Relaxed structures from a DFT study of interstitial Cl in HfSiO4 (I41/amd)

They can include metastable forms and reference structures, such as a clean host or a free molecule. Learned potentials proposed many of the starting structures, and made any amorphous part.

A periodic cell (ClHf16O64Si16, charge +1), relaxed in r2SCAN:
97
Lattice="6.5812 -6.5812 5.9708 6.5812 6.5812 5.9708 -6.5812 -6.5812 5.9708" pbc="T T T"
O -1.201 -1.664 2.683
O 1.226 -1.656 2.675
Si 0.01 -1.699 3.745
Hf 3.301 1.599 3.752
O 3.254 -2.884 4.144
O 3.28 -0.46 4.133
O 0.002 -2.9 4.825
O 0.005 -0.504 4.851
Hf -0.024 -4.928 5.229
Si 3.265 -1.668 5.22
O -4.517 -4.923 5.647
O 2.053 -4.962 5.652
O 4.493 -4.969 5.658
O -2.084 -4.928 5.667
O 2.078 1.475 5.656
O 4.508 1.613 5.66
O 2.055 -1.666 6.309
O 4.489 -1.671 6.268
Si 3.273 -4.962 6.732
Si -3.309 -4.936 6.737
Hf 6.561 -1.628 6.692
Si 3.285 1.598 6.733
Hf 6.651 4.946 6.735
Hf -0.014 -1.669 6.752
O 6.646 -6.15 7.123
O 6.59 0.459 7.11
O 0 -6.116 7.169
O -0.014 -3.71 7.151
O 6.523 -3.705 7.195
O 6.592 2.881 7.151
O -3.289 -6.166 7.805
O 3.242 -6.181 7.811
O -3.328 -3.73 7.837
O 3.297 -3.743 7.81
O 3.264 0.416 7.839
O 3.269 2.857 7.772
Hf -3.31 -8.248 8.227
Si 6.567 -4.96 8.23
Si -0.004 -4.898 8.248
Hf 3.246 -1.656 8.19
Si 6.571 1.653 8.213
Hf 3.349 -8.244 8.269
O 5.281 -1.415 8.492
O 1.203 -8.23 8.637
O 1.207 -1.658 8.63
O -1.216 -1.641 8.634
O 7.743 -1.542 8.602
O -1.229 -8.206 8.692
O 5.332 -5.175 9.271
O 7.777 -4.957 9.332
O -1.22 -4.94 9.315
O 1.214 -4.917 9.31
O 5.347 1.648 9.287
O 7.777 1.609 9.307
Si 6.445 -1.476 9.572
Hf 3.281 -4.964 9.711
Si 0.001 -1.642 9.716
Hf 3.267 1.625 9.716
Hf 9.86 1.642 9.707
Si 0.012 -8.233 9.751
O 3.295 -9.461 10.121
O 3.269 -7.037 10.137
O 3.341 -2.871 10.113
O 3.286 -0.436 10.147
O 9.91 -0.431 10.109
O 6.149 -3.035 10.22
O 10.049 -2.862 10.16
O 0.001 -9.453 10.807
O 0.02 -7.006 10.801
O 0.011 -2.856 10.796
O 0.024 -0.425 10.785
O 6.429 -0.444 10.817
Cl 7.649 -2.722 11.089
Hf -0.009 -11.528 11.216
Si 3.281 -8.254 11.214
Hf 6.518 -5.122 11.2
Hf 0.002 -4.921 11.224
Si 3.318 -1.663 11.203
Si 10.068 -1.604 11.199
O 4.492 -4.983 11.609
O 2.072 -4.928 11.612
O 2.067 -8.262 12.289
O 4.499 -8.249 12.292
O 2.11 -1.674 12.288
O 4.526 -1.673 12.309
O 8.828 -1.582 12.319
O 11.205 -1.593 12.321
Si 3.278 -4.951 12.697
Hf 6.497 -1.533 12.879
O 6.549 -6.165 13.122
O 6.464 -3.717 13.116
O 3.278 -6.167 13.771
O 3.292 -3.735 13.775
Hf 3.287 -8.229 14.178
Si 6.542 -4.929 14.194
O 5.345 -4.951 15.293
O 7.777 -4.917 15.256

A periodic cell (ClHf42O168Si42, charge -1), relaxed in r2SCAN:
253
Lattice="-13.1625 0 5.9708 -6.5812 -13.1625 0 3.2906 3.2906 14.927" pbc="T T T"
O -4.5 -8.229 0.322
Si -3.297 -4.951 0.746
O -6.631 -10.241 1.151
O -10.312 -12.676 1.813
O -3.289 -6.174 1.818
O -3.357 -3.76 1.849
Cl -1.332 -0.054 2.002
Si -6.515 -11.48 2.218
Si -6.58 -4.93 2.242
Hf -3.278 -1.691 2.255
O -5.368 -1.668 2.645
O -7.793 -8.195 2.676
O -5.36 -8.222 2.653
O -1.258 -2.313 2.825
O -5.371 -4.952 3.329
O -7.8 -4.923 3.317
O -11.967 -11.443 3.366
O -7.713 -11.182 3.408
Hf -9.875 -11.485 3.73
Si -6.568 -8.214 3.746
Hf -9.867 -4.932 3.732
Hf -3.291 -4.939 3.732
Si -6.574 -1.647 3.732
O -9.863 -7.001 4.15
O -3.289 -7.014 4.149
O -9.857 -2.856 4.135
O -3.267 -0.434 4.137
O -9.895 -9.428 4.151
O -3.413 -2.881 4.176
O -13.161 -9.431 4.82
O -13.153 -7.006 4.809
O -6.577 -6.988 4.817
O -6.579 -2.859 4.817
O -0.082 -0.486 4.761
O -6.563 -0.426 4.807
O -6.508 -9.391 4.868
Hf -13.149 -11.51 5.224
Hf -6.578 -11.499 5.199
Si -9.868 -8.215 5.23
Hf -13.153 -4.941 5.225
Hf -6.573 -4.932 5.23
Si -9.851 -1.645 5.219
Si -3.304 -1.648 5.225
O -17.552 -11.339 5.517
O -15.184 -11.52 5.65
O -11.071 -11.517 5.636
O -8.65 -11.526 5.636
O -4.503 -4.956 5.65
O -11.071 -4.946 5.626
O -8.645 -4.926 5.643
O -2.067 -4.926 5.643
O -15.231 -8.233 6.306
O -11.082 -8.216 6.311
O -8.649 -8.225 6.306
O -4.487 -8.212 6.325
O -11.062 -1.687 6.301
O -2.078 -1.689 6.295
O -8.64 -1.645 6.302
O -4.506 -1.616 6.321
Si -16.434 -11.502 6.696
Si -9.857 -11.522 6.717
Hf -13.159 -8.23 6.718
Hf -6.567 -8.226 6.723
Si -9.865 -4.932 6.717
Si -3.284 -4.939 6.722
Hf -13.116 -1.686 6.711
Hf -6.576 -1.642 6.72
O -19.075 -12.503 6.979
O -13.139 -10.301 7.138
O -6.579 -10.305 7.134
O -13.163 -6.172 7.133
O -6.579 -6.151 7.139
O -13.092 -3.768 7.081
O -6.57 -3.716 7.138
O -6.558 0.424 7.137
O 0.002 0.415 7.116
O -16.456 -10.305 7.802
O -9.864 -10.304 7.795
O -9.865 -6.15 7.797
O -3.274 -6.154 7.804
O -9.866 -3.718 7.801
O -3.295 -3.724 7.803
O -9.834 0.432 7.769
O -3.279 0.425 7.797
Si -13.149 -11.521 8.212
Hf -16.451 -8.232 8.212
Hf -9.865 -8.227 8.209
Hf -3.287 -8.227 8.216
Si -13.162 -4.948 8.209
Si -6.576 -4.935 8.215
Hf -9.883 -1.635 8.205
Hf -3.288 -1.649 8.208
Si 0.007 1.63 8.197
O -14.375 -8.242 8.628
O -11.94 -8.234 8.626
O -7.795 -8.232 8.631
O -5.362 -8.231 8.631
O -11.989 -1.661 8.61
O -5.364 -1.65 8.63
O -1.215 -1.652 8.617
O -7.802 -1.648 8.625
O -18.507 -11.502 9.336
O -14.366 -11.518 9.29
O -11.934 -11.523 9.293
O -14.372 -5.005 9.298
O -11.943 -4.94 9.289
O -7.794 -4.935 9.293
O -5.36 -4.94 9.294
O -1.208 1.634 9.283
O 1.222 1.633 9.282
Hf -16.446 -11.518 9.703
Si -13.156 -8.24 9.704
Si -6.578 -8.234 9.711
Hf -9.872 -4.935 9.702
Hf -3.284 -4.939 9.706
Si -13.199 -1.783 9.715
Si -6.584 -1.651 9.703
Si 0.003 -1.652 9.693
Hf -3.281 1.644 9.7
O -16.447 -9.446 10.126
O -9.873 -9.446 10.109
O -9.869 -7.012 10.11
O -3.289 -7.012 10.122
O -9.883 -2.859 10.117
O -3.286 -2.862 10.114
O -9.873 -0.431 10.101
O -3.288 -0.429 10.113
O -13.155 -9.457 10.783
O -6.576 -9.453 10.789
O -13.148 -7.032 10.791
O -6.574 -7.015 10.787
O -6.581 -2.866 10.782
O -6.58 -0.433 10.782
O 0.004 -0.434 10.766
O -13.013 -2.907 10.88
Si -16.446 -8.227 11.202
Si -9.866 -8.23 11.189
Si -3.296 -8.23 11.202
Hf -13.152 -4.959 11.213
Hf -6.572 -4.943 11.197
Si -9.871 -1.639 11.193
Si -3.289 -1.645 11.193
Hf -6.575 1.638 11.196
Hf 0.002 1.637 11.191
O -17.657 -11.531 11.617
O -15.226 -11.523 11.611
O -11.077 -4.958 11.608
O -8.646 -4.935 11.61
O -4.496 -4.924 11.604
O -2.063 -4.926 11.609
O -4.503 1.645 11.61
O 2.075 1.643 11.61
O -2.074 1.65 11.601
O -15.224 -8.231 12.275
O -11.081 -8.231 12.271
O -8.647 -8.234 12.257
O -4.505 -8.232 12.283
O -11.072 -1.611 12.286
O -8.649 -1.643 12.266
O -4.506 -1.642 12.27
O -2.072 -1.646 12.269
Hf -13.156 -8.238 12.688
Hf -6.563 -8.239 12.707
Si -9.864 -4.937 12.687
Si -3.281 -4.921 12.685
Hf -13.156 -1.657 12.678
Hf 0.002 -1.65 12.677
Hf -6.578 -1.648 12.686
Si -9.862 1.643 12.691
Si -3.285 1.648 12.687
O -13.155 -10.307 13.105
O -6.574 -10.327 13.122
O -13.157 -6.165 13.108
O -6.551 -6.147 13.098
O -13.16 -3.731 13.133
O -6.576 -3.718 13.1
O -6.576 0.424 13.104
O -0.035 0.409 13.06
O -16.444 -10.301 13.769
O -9.861 -10.299 13.767
O -9.87 -6.149 13.768
O -3.281 -6.133 13.761
O -9.867 -3.716 13.762
O -3.287 -3.703 13.762
O -9.851 0.432 13.776
O -3.289 0.43 13.762
Hf -9.87 -8.222 14.169
Hf -3.206 -8.2 14.197
Si -13.157 -4.951 14.194
Si -6.569 -4.934 14.181
Hf -9.868 -1.641 14.179
Hf -3.287 -1.637 14.181
Si -6.574 1.64 14.185
Si -0.003 1.59 14.178
O -7.811 -8.143 14.532
O -5.383 -8.276 14.63
O -14.377 -8.235 14.594
O -11.943 -8.228 14.589
O -11.94 -1.65 14.591
O -1.216 -1.654 14.585
O -7.794 -1.648 14.59
O -5.363 -1.644 14.592
O 1.209 1.434 15.235
O -14.373 -4.953 15.27
O -11.936 -4.95 15.268
O -7.789 -4.935 15.256
O -5.357 -4.913 15.264
O -7.793 1.644 15.264
O -5.357 1.643 15.262
O -1.222 1.602 15.252
Si -13.158 -8.231 15.668
Si -6.653 -8.219 15.672
Hf -9.86 -4.934 15.674
Hf -3.287 -4.922 15.671
Si -6.579 -1.642 15.672
Hf -9.869 1.648 15.677
Hf -3.276 1.651 15.681
O -16.459 -9.443 16.086
O -9.873 -9.433 16.085
O -9.854 -7.004 16.086
O -9.866 -2.858 16.081
O -3.287 -2.851 16.086
O -9.865 -0.425 16.089
O -3.292 -0.425 16.086
O -13.154 -9.446 16.746
O -13.155 -7.013 16.744
O -13.158 -2.866 16.747
O -6.584 -0.424 16.748
O -6.559 -6.995 16.75
O -6.578 -2.856 16.753
Si -9.853 -8.219 17.169
Hf -13.147 -4.935 17.167
Hf -6.564 -4.932 17.169
Si -9.868 -1.644 17.165
Hf -6.577 1.651 17.167
O -11.07 -4.925 17.573
O -8.643 -4.928 17.578
O -8.655 1.672 17.587
O -4.506 1.653 17.584
O -15.228 -8.239 18.234
O -11.079 -8.228 18.237
O -11.085 -1.646 18.242
O -8.649 -1.65 18.24
Hf -13.132 -8.205 18.646
Si -9.859 -4.932 18.658
Si -9.875 1.656 18.666
O -13.108 -6.12 19.034
O -13.154 -3.709 19.075
O -6.577 2.872 19.081
O -9.842 0.42 19.72
O -9.902 2.853 19.772
Si -13.149 -4.933 20.146
O -11.945 -1.644 20.57

A periodic cell (ClHf42O168Si42, charge +1), relaxed in r2SCAN:
253
Lattice="-13.1625 0 5.9708 -6.5812 -13.1625 0 3.2906 3.2906 14.927" pbc="T T T"
O -4.503 -8.218 0.325
Si -3.292 -4.922 0.74
O -6.579 -10.301 1.131
O -6.647 -12.76 1.371
O -9.853 -12.732 1.827
O -3.291 -6.138 1.821
O -3.288 -3.711 1.826
Si -6.579 -4.923 2.241
Hf -3.305 -1.641 2.246
Si -6.642 -11.368 2.336
O -7.788 -8.236 2.653
O -5.364 -8.224 2.664
O -1.238 -1.704 2.656
O -5.368 -1.637 2.654
O -11.94 -11.52 3.31
O -7.797 -4.932 3.315
O -5.362 -4.923 3.318
O -7.861 -11.429 3.364
O -5.446 -11.27 3.447
Hf -9.896 -11.512 3.747
Si -6.583 -8.21 3.748
Hf -9.868 -4.951 3.715
Hf -3.294 -4.917 3.736
Si -6.586 -1.639 3.731
O -9.883 -9.446 4.148
O -9.866 -7.019 4.143
O -3.295 -6.991 4.146
O -9.827 -2.88 4.091
O -3.291 -0.423 4.148
O -3.298 -2.855 4.152
O -13.137 -9.449 4.799
O -13.163 -7.024 4.805
O -6.578 -6.984 4.812
O -6.581 -2.857 4.809
O -6.591 -0.426 4.815
O 0.024 -0.424 4.752
O -6.619 -9.399 4.864
Hf -13.123 -11.515 5.203
Si -9.874 -8.232 5.228
Hf -13.17 -4.974 5.206
Hf -6.579 -4.927 5.227
Si -9.869 -1.711 5.214
Si -3.291 -1.638 5.23
Hf -6.593 -11.49 5.269
O -17.58 -11.3 5.532
O -11.082 -11.521 5.648
O -15.162 -11.365 5.554
O -11.094 -4.959 5.639
O -8.657 -4.954 5.633
O -4.508 -4.926 5.64
O -2.075 -4.934 5.642
O -8.657 -11.524 5.661
O -15.24 -8.234 6.3
O -11.092 -8.239 6.306
O -8.663 -8.228 6.315
O -4.508 -8.209 6.314
O -11.086 -1.928 6.27
O -8.66 -1.722 6.309
O -4.509 -1.639 6.306
O -2.074 -1.628 6.307
Si -16.348 -11.322 6.619
Si -9.87 -11.525 6.733
Hf -13.158 -8.248 6.714
Hf -6.59 -8.215 6.728
Si -9.872 -4.993 6.706
Si -3.291 -4.929 6.719
Hf -13.198 -1.805 6.731
Hf -6.575 -1.65 6.715
O -13.158 -10.307 7.137
O -6.567 -10.302 7.149
O -13.164 -6.198 7.133
O -6.583 -6.149 7.133
O -13.211 -3.803 7.104
O -6.582 -3.72 7.133
O -6.603 0.426 7.136
O 0.016 0.428 7.13
Cl -11.292 0.321 7.554
O -9.463 0.484 7.647
O -16.447 -10.266 7.829
O -9.873 -10.309 7.808
O -9.877 -6.193 7.798
O -3.29 -6.144 7.8
O -9.837 -3.801 7.824
O -3.287 -3.713 7.798
O -3.295 0.423 7.808
Si -13.162 -11.52 8.219
Hf -16.451 -8.178 8.218
Hf -9.875 -8.248 8.216
Hf -3.291 -8.215 8.213
Si -13.169 -4.994 8.219
Si -6.58 -4.936 8.214
Hf -9.842 -1.817 8.203
Hf -3.288 -1.644 8.215
Si 0.012 1.637 8.223
O -14.384 -8.233 8.63
O -11.947 -8.244 8.629
O -7.798 -8.232 8.632
O -5.363 -8.224 8.629
O -11.985 -1.918 8.63
O -7.799 -1.681 8.625
O -5.367 -1.643 8.621
O -1.21 -1.638 8.621
O -14.374 -11.489 9.314
O -11.944 -11.526 9.296
O -14.381 -4.956 9.297
O -11.945 -4.959 9.287
O -7.795 -4.949 9.296
O -5.363 -4.932 9.291
O -1.208 1.638 9.294
O 1.228 1.639 9.305
Si -13.164 -8.236 9.707
Si -6.579 -8.228 9.707
Hf -9.867 -4.979 9.72
Hf -3.287 -4.925 9.698
Si -13.182 -1.702 9.709
Si -6.578 -1.652 9.703
Si 0.008 -1.638 9.698
Hf -3.283 1.638 9.707
Hf -16.426 -11.446 9.782
O -9.915 -0.423 10.037
O -9.868 -9.456 10.125
O -16.44 -9.416 10.144
O -9.871 -7.027 10.123
O -3.292 -7 10.113
O -9.847 -2.869 10.111
O -3.289 -2.856 10.114
O -3.288 -0.428 10.117
O -13.162 -9.448 10.792
O -6.574 -9.442 10.79
O -13.162 -7.019 10.787
O -6.574 -7.013 10.79
O -13.209 -2.876 10.828
O -6.579 -2.864 10.784
O -6.587 -0.427 10.773
O 0.013 -0.423 10.781
Si -16.453 -8.191 11.213
Si -9.87 -8.241 11.203
Si -3.289 -8.22 11.18
Hf -13.166 -4.949 11.209
Hf -6.576 -4.938 11.195
Si -9.88 -1.618 11.165
Si -3.291 -1.642 11.197
Hf -6.559 1.644 11.202
Hf 0.009 1.648 11.204
O -17.652 -11.519 11.629
O -15.241 -11.511 11.613
O -11.085 -4.937 11.605
O -8.652 -4.948 11.608
O -4.504 -4.921 11.603
O -2.069 -4.918 11.601
O -4.498 1.643 11.611
O -2.065 1.646 11.611
O 2.086 1.691 11.64
O -11.092 -1.631 12.249
O -8.662 -1.606 12.244
O -15.235 -8.207 12.285
O -11.084 -8.232 12.281
O -8.651 -8.23 12.279
O -4.491 -8.221 12.284
O -4.509 -1.639 12.272
O -2.074 -1.638 12.274
Hf -13.158 -8.23 12.691
Hf -6.585 -8.226 12.688
Si -9.869 -4.935 12.686
Si -3.285 -4.908 12.675
Hf -13.163 -1.651 12.687
Hf -6.583 -1.648 12.679
Hf -0.001 -1.637 12.681
Si -9.864 1.649 12.717
Si -3.28 1.649 12.689
O -13.165 -10.305 13.104
O -6.573 -10.294 13.11
O -13.157 -6.155 13.103
O -6.562 -6.156 13.104
O -13.153 -3.722 13.113
O -6.581 -3.722 13.095
O -6.585 0.428 13.099
O 0.004 0.435 13.1
O -3.292 -6.131 13.75
O -16.445 -10.293 13.781
O -9.865 -10.297 13.765
O -9.869 -6.149 13.765
O -9.866 -3.712 13.756
O -3.286 -3.705 13.769
O -9.86 0.431 13.783
O -3.287 0.434 13.769
Hf -3.281 -8.168 14.12
Hf -9.861 -8.223 14.179
Si -13.156 -4.939 14.185
Si -6.572 -4.935 14.179
Hf -9.871 -1.644 14.169
Hf -3.291 -1.631 14.178
Si -6.582 1.641 14.184
Si -0.002 1.648 14.182
O -14.376 -8.233 14.594
O -11.938 -8.235 14.594
O -7.771 -8.224 14.585
O -5.324 -8.24 14.61
O -7.799 -1.656 14.576
O -5.365 -1.65 14.585
O -11.939 -1.641 14.586
O -1.22 -1.629 14.592
O -14.375 -4.938 15.261
O -11.938 -4.939 15.26
O -7.789 -4.934 15.256
O -5.354 -4.931 15.258
O -7.796 1.645 15.269
O -5.364 1.645 15.259
O 1.218 1.637 15.261
O -1.214 1.65 15.264
Si -13.158 -8.235 15.667
Si -6.561 -8.226 15.673
Hf -9.863 -4.931 15.666
Hf -3.286 -4.9 15.67
Si -6.584 -1.652 15.66
Hf -9.864 1.648 15.696
Hf -3.29 1.65 15.669
O -16.454 -9.439 16.085
O -9.848 -9.441 16.069
O -9.85 -7.007 16.074
O -9.865 -2.856 16.075
O -3.286 -2.852 16.09
O -9.87 -0.422 16.094
O -3.292 -0.42 16.087
O -13.161 -7.012 16.741
O -6.576 -7.006 16.747
O -13.157 -2.854 16.746
O -6.579 -2.865 16.746
O -6.592 -0.434 16.732
O -13.163 -9.446 16.758
Si -9.857 -8.226 17.145
Hf -13.152 -4.923 17.157
Hf -6.578 -4.94 17.165
Si -9.87 -1.646 17.161
Hf -6.576 1.637 17.165
O -11.075 -4.933 17.565
O -8.646 -4.935 17.569
O -8.647 1.659 17.607
O -4.508 1.663 17.575
O -15.238 -8.224 18.233
O -11.073 -8.237 18.212
O -11.086 -1.657 18.241
O -8.655 -1.651 18.244
Hf -13.136 -8.2 18.615
Si -9.863 -4.944 18.647
Si -9.859 1.673 18.693
O -13.135 -6.107 19.023
O -13.162 -3.693 19.068
O -6.597 2.865 19.136
O -9.908 0.42 19.738
O -9.812 2.867 19.821
Si -13.159 -4.916 20.135
O -11.95 -1.649 20.556

A periodic cell (ClHf42O168Si42, charge +3), relaxed in r2SCAN:
253
Lattice="-13.1625 0 5.9708 -6.5812 -13.1625 0 3.2906 3.2906 14.927" pbc="T T T"
O -4.478 -8.219 0.298
Si -3.285 -4.945 0.733
O -6.597 -10.126 1.214
Cl -6.972 -12.696 1.417
O -9.851 -12.733 1.833
O -3.254 -6.159 1.813
O -3.295 -3.734 1.821
Si -6.585 -4.9 2.239
Hf -3.305 -1.675 2.246
O -5.317 -7.99 2.586
O -7.701 -8.517 2.732
O -1.235 -1.827 2.662
O -5.369 -1.63 2.654
Si -6.95 -10.198 2.79
O -5.525 -11.374 3.198
O -11.979 -11.522 3.315
O -5.37 -4.955 3.318
O -7.79 -4.934 3.331
O -7.917 -11.302 3.42
Si -6.427 -8.042 3.729
Hf -9.87 -4.936 3.732
Hf -3.288 -4.945 3.73
Si -6.589 -1.63 3.727
Hf -9.966 -11.538 3.765
O -9.918 -9.459 4.148
O -9.8 -7.04 4.124
O -3.285 -7.02 4.142
O -3.32 -2.877 4.15
O -3.271 -0.442 4.142
O -9.881 -2.868 4.151
O -6.359 -9.587 4.355
O -0.006 -0.443 4.721
O -13.154 -9.475 4.801
O -13.152 -7.057 4.794
O -6.58 -2.847 4.808
O -6.595 -0.424 4.816
O -6.602 -7.015 4.898
Hf -13.202 -11.533 5.23
Si -9.837 -8.246 5.225
Hf -13.163 -5.026 5.179
Hf -6.582 -4.873 5.24
Si -3.288 -1.659 5.228
Si -9.872 -1.646 5.223
Hf -6.636 -11.65 5.31
O -15.275 -11.5 5.622
O -11.114 -11.539 5.647
O -11.087 -4.978 5.626
O -8.65 -4.942 5.639
O -4.519 -4.944 5.635
O -2.079 -4.942 5.629
O -17.733 -11.551 5.674
O -8.676 -11.557 5.686
O -15.212 -8.256 6.292
O -8.588 -8.295 6.274
O -4.56 -8.251 6.267
O -11.049 -8.221 6.307
O -8.66 -1.662 6.308
O -2.064 -1.651 6.298
O -11.097 -1.639 6.308
O -4.506 -1.64 6.304
Si -16.476 -11.523 6.717
Si -9.907 -11.533 6.743
Hf -13.13 -8.278 6.702
Si -9.871 -4.962 6.713
Si -3.296 -4.943 6.708
Hf -13.143 -1.939 6.678
Hf -6.576 -1.633 6.724
Hf -6.578 -8.15 6.857
O -13.158 -10.325 7.131
O -6.578 -10.297 7.056
O -13.161 -6.248 7.125
O -13.162 -3.874 7.095
O -6.585 -3.703 7.128
O -6.595 0.422 7.139
O 0.001 0.422 7.127
O -6.588 -6.124 7.167
O -16.487 -10.309 7.805
O -9.892 -10.305 7.802
O -9.848 -6.179 7.79
O -3.308 -6.166 7.778
O -9.883 -3.741 7.788
O -3.292 -3.727 7.789
O -9.749 0.43 7.808
O -3.315 0.418 7.815
O -18.652 -12.452 8.21
Si -13.131 -11.53 8.217
Si -6.579 -11.491 8.196
Hf -16.392 -8.211 8.184
Hf -9.879 -8.241 8.227
Hf -3.273 -8.234 8.196
Si -13.16 -5.059 8.22
Si -6.586 -4.897 8.234
Hf -9.853 -1.681 8.211
Hf -3.291 -1.65 8.216
O -14.362 -8.266 8.622
O -11.935 -8.264 8.625
O -7.786 -8.221 8.647
O -5.37 -8.215 8.644
O -11.97 -1.812 8.586
O -7.797 -1.656 8.63
O -1.211 -1.653 8.616
O -5.367 -1.646 8.624
O -14.343 -11.504 9.308
O -11.927 -11.526 9.3
O -14.376 -4.985 9.287
O -11.943 -4.992 9.283
O -7.803 -4.911 9.303
O -5.367 -4.913 9.296
O -1.213 1.673 9.266
O 1.215 1.671 9.272
Hf -16.33 -11.512 9.703
Si -13.149 -8.258 9.706
Si -6.577 -8.217 9.744
Hf -9.869 -4.947 9.706
Hf -3.293 -4.93 9.679
Si -13.17 -1.745 9.69
Si -6.577 -1.645 9.709
Si 0.003 -1.647 9.702
Hf -3.276 1.64 9.71
O -16.474 -9.449 10.095
O -9.861 -9.444 10.119
O -9.871 -7.018 10.114
O -3.29 -7.007 10.091
O -9.87 -2.863 10.109
O -3.289 -2.858 10.111
O -9.917 -0.428 10.093
O -3.279 -0.425 10.115
O -13.159 -9.465 10.791
O -6.575 -9.439 10.804
O -13.162 -7.039 10.779
O -6.584 -6.999 10.806
O -13.152 -2.899 10.819
O -6.579 -2.856 10.794
O -6.585 -0.423 10.781
O 0.009 -0.424 10.774
Si -16.468 -8.237 11.189
Si -9.872 -8.229 11.2
Si -3.296 -8.223 11.155
Hf -13.163 -4.975 11.204
Hf -6.581 -4.923 11.209
Si -9.886 -1.644 11.187
Si -3.287 -1.64 11.191
Hf -6.547 1.636 11.224
Hf 0.014 1.643 11.197
O -17.688 -11.541 11.537
O -15.247 -11.52 11.592
O -11.088 -4.946 11.601
O -8.652 -4.941 11.611
O -4.506 -4.921 11.59
O -2.064 -4.921 11.58
O -4.489 1.65 11.613
O -2.053 1.653 11.606
O 2.08 1.651 11.61
O -15.259 -8.245 12.272
O -11.088 -8.233 12.278
O -8.655 -8.22 12.28
O -4.501 -8.209 12.257
O -11.105 -1.643 12.262
O -8.667 -1.632 12.264
O -4.503 -1.627 12.273
O -2.071 -1.631 12.272
Si -3.281 -4.898 12.636
Si -16.486 -11.523 12.66
Hf -13.163 -8.245 12.685
Hf -6.6 -8.224 12.697
Si -9.874 -4.938 12.681
Hf -13.162 -1.709 12.71
Hf 0 -1.651 12.677
Hf -6.585 -1.646 12.688
Si -3.267 1.665 12.685
O -13.162 -10.312 13.104
O -6.562 -10.294 13.114
O -13.166 -6.174 13.091
O -6.55 -6.153 13.128
O -13.163 -3.746 13.109
O -6.569 -3.719 13.109
O -6.58 0.426 13.1
O 0.016 0.427 13.104
O -16.486 -10.303 13.735
O -3.274 -6.108 13.733
O -3.274 -3.685 13.727
O -9.899 0.429 13.746
O -9.854 -10.289 13.769
O -9.872 -6.15 13.766
O -9.878 -3.72 13.757
O -3.275 0.451 13.767
Hf -3.287 -8.15 14.049
Hf -9.877 -8.221 14.18
Si -13.168 -4.966 14.179
Si -6.56 -4.928 14.197
Hf -9.871 -1.646 14.169
Hf -3.295 -1.589 14.16
Si -6.582 1.638 14.187
Si 0.015 1.644 14.182
O -14.382 -8.242 14.583
O -11.949 -8.237 14.588
O -7.786 -8.225 14.594
O -5.334 -8.225 14.61
O -11.948 -1.656 14.585
O -7.796 -1.652 14.592
O -1.22 -1.662 14.593
O -5.362 -1.633 14.589
O -14.384 -4.956 15.249
O -11.951 -4.953 15.255
O -7.789 -4.933 15.268
O -5.348 -4.903 15.294
O -7.806 1.636 15.257
O -5.365 1.64 15.263
O -1.195 1.645 15.27
O 1.248 1.633 15.262
Hf -3.237 -4.816 15.543
Hf -9.887 -4.937 15.647
Si -13.166 -8.237 15.665
Si -6.58 -8.222 15.678
Si -6.577 -1.649 15.67
Hf -9.875 1.637 15.662
Hf -3.288 1.665 15.668
O -16.453 -9.445 16.063
O -9.879 -9.439 16.082
O -9.877 -7.008 16.081
O -9.871 -2.872 16.071
O -3.351 -2.836 16.092
O -9.871 -0.431 16.078
O -3.28 -0.405 16.083
O -13.169 -7.021 16.744
O -13.163 -2.865 16.747
O -13.172 -9.449 16.751
O -6.577 -7 16.75
O -6.561 -2.872 16.754
O -6.583 -0.44 16.76
Hf -13.162 -4.942 17.147
Si -9.869 -1.656 17.148
Si -9.899 -8.224 17.155
Hf -6.651 -4.934 17.164
Hf -6.588 1.639 17.164
O -11.09 -4.962 17.564
O -8.661 -4.95 17.566
O -8.654 1.656 17.583
O -4.513 1.65 17.578
O -15.25 -8.214 18.225
O -11.108 -8.233 18.24
O -11.079 -1.669 18.235
O -8.651 -1.683 18.231
Hf -13.161 -8.236 18.638
Si -9.882 -4.977 18.642
Si -9.868 1.663 18.663
O -13.167 -6.169 19.058
O -13.133 -3.728 19.054
O -6.584 2.863 19.076
O -9.853 0.393 19.712
O -9.87 2.864 19.77
Si -13.128 -4.947 20.125
O -11.939 -1.658 20.55
